GaVS2Se2 (P2/m)

The starting structure is that of SnSe2 (P-3m1), with Sn replaced by equal parts of Ga and V and half of the Se replaced by S in one ordered arrangement.

How was it computed?
We optimised the atoms and lattice with plane-wave PBE+D3(BJ) in VASP, keeping the symmetry.

Computing times, on virtual CPUs of a shared server
Method | k-points | One run
PBE+D3(BJ) (VASP) | 7×12×7 | 2.7 min on 6 CPUs
One run is the wall time to compute the 6-atom cell from scratch, at fixed geometry with those k-points, plus any analysis of its bands, orbitals and charges, which differs between methods.

A machine-learned potential finds that this structure, once disturbed, distorts and gains at least 16 meV per atom. The density of states is a broadened average over interpolated bands, and can be 20% or more from the value at the Fermi level itself. The formation energy's elemental references include the S8 molecule. The spins were started parallel, and another order may lie lower. The k-mesh alone can make changes of about 3% in the density of states, so its trend here is hardly resolved.

Where are the atoms?
data_GaVS2Se2
_symmetry_space_group_name_H-M 'P2/m'
_symmetry_Int_Tables_number 10
_cell_length_a 5.582
_cell_length_b 3.281
_cell_length_c 6.292
_cell_angle_alpha 90
_cell_angle_beta 90.33
_cell_angle_gamma 90
loop_
_atom_site_label
_atom_site_fract_x
_atom_site_fract_y
_atom_site_fract_z
S1 0.2372 0 0.3382
V1 0 0.5 0.5
Ga1 0 0 0
Se1 0.7229 0.5 0.1895

What does the calculation predict?
Property | PBE+D3(BJ)
Formation energy (eV/atom) | −0.536
Spin moment per atom (μB) | 0.06
Volume per atom (Å³) | 19.20
Density of states at E_F (states/eV per atom) | 0.52

It has no band gap in PBE+D3(BJ), and the states at the Fermi level are mainly V d and Se p.